Er2Co3Ge5 (C2/c)

The starting structure is Materials Project mp-1006352.

VASP relaxed the atoms and the lattice in PBE, with PBE PAW potentials (Co, Ge_d, Er_3), a 520 eV cutoff, Gaussian smearing of 0.1 eV and 4×4×5 k-points along the computed cell's own vectors. The spins are collinear and spin–orbit coupling is left out, so no moment has an orbital part. An atom's moment is the part within a sphere round it, so the atoms' moments needn't add up to the cell's. In a test, a search of spin orders like the one below ended with antiparallel spins for three in four known antiferromagnets, and with parallel ones for seven in eight ferromagnets.

Computing times, on virtual CPUs of a shared server
Method | k-points | Work | Runs | Total CPU time
PBE (VASP) | 4×4×5 | 1 cell of 20 atoms, relaxed | 4 | 4.5 h
A total includes any relaxation, mostly from another method's geometry, and further runs for band edges, spin states, other properties or references, whose cells and meshes can differ.

The 4f electrons of Er are frozen in the core, as in Er³⁺, so no computed moment includes theirs. By Hund's rules the free ion has 9 μB, from spin and orbit together, and a crystal's field can lower that. The PBE formation energy is against the pure elements, each relaxed by the same method, and has no fitted corrections. In a test on known compounds, such values lay typically 0.05 eV per atom from measured enthalpies, and over 0.18 in one case of ten. It doesn't show whether the crystal is stable against other compounds.

The crystal is monoclinic (C2/c). Its 20-atom cell in JSON:
{"lattice_angstrom": [[5.5002, -5.8868, 0.0179], [5.5002, 5.8868, 0.0179], [-2.7956, 0.0, 4.9796]], "species": ["Co", "Co", "Co", "Co", "Co", "Co", "Ge", "Ge", "Ge", "Ge", "Ge", "Ge", "Ge", "Ge", "Ge", "Ge", "Er", "Er", "Er", "Er"], "fractional": [[0.996, 0.004, 0.75], [0.004, 0.996, 0.25], [0.4568, 0.7382, 0.121], [0.7382, 0.4568, 0.621], [0.5432, 0.2618, 0.879], [0.2618, 0.5432, 0.379], [0.0798, 0.2616, 0.1745], [0.7384, 0.9202, 0.3255], [0.9202, 0.7384, 0.8255], [0.2616, 0.0798, 0.6745], [0.7867, 0.2133, 0.75], [0.2133, 0.7867, 0.25], [0.49, 0.51, 0.75], [0.51, 0.49, 0.25], [0.2275, 0.7725, 0.75], [0.7725, 0.2275, 0.25], [0.127, 0.4086, 0.768], [0.4086, 0.127, 0.268], [0.873, 0.5914, 0.232], [0.5914, 0.873, 0.732]]}

Spin moments in μB, without the 4f electrons of Er, in the same order of atoms:
PBE: 0.48 0.48 0.05 0.05 0.05 0.05 0.00 0.00 0.00 0.00 0.00 0.00 0.00 0.00 0.00 0.00 0.00 0.00 0.00 0.00

Net spin moment of the 20-atom cell, without the 4f electrons of Er: PBE gives 1.09 μB
Formation energy: PBE gives −0.568 eV/atom
Volume: PBE gives 16.15 Å³ per atom

In PBE the state given has parallel spins, and no gap or one of under 0.1 eV. Its spins started with sizes of 2.5 μB on Co. The crystal was first relaxed from a start with parallel spins, and one other pattern of signs was then tried at that geometry. The first state is the one given. The other had no atom with a moment of 0.1 μB or more, with a net moment of 0.00 μB for this cell, and lay 9 meV per atom of Co above it. So small a difference leaves the true order open. The relaxation kept the symmetry of the atoms and their starting spins. Any distortions of under 0.02 Å were then averaged out.